Relaxed structures: CuH

In CuH, every Cu atom was replaced by Li, Ag or Au. Each began in the structure of CuH, and the atoms and the lattice relaxed within its symmetry.

AuH (P63mc), unstable to distortion according to a learned potential, relaxed in PBEsol (VASP) (doubtful):
{"group": "P6_3mc", "cell": {"a": 2.975, "c": 6.028}, "sites": [["Au", "2b", "1/3", "2/3", 0.9957], ["H", "2b", "1/3", "2/3", 0.3793]]}
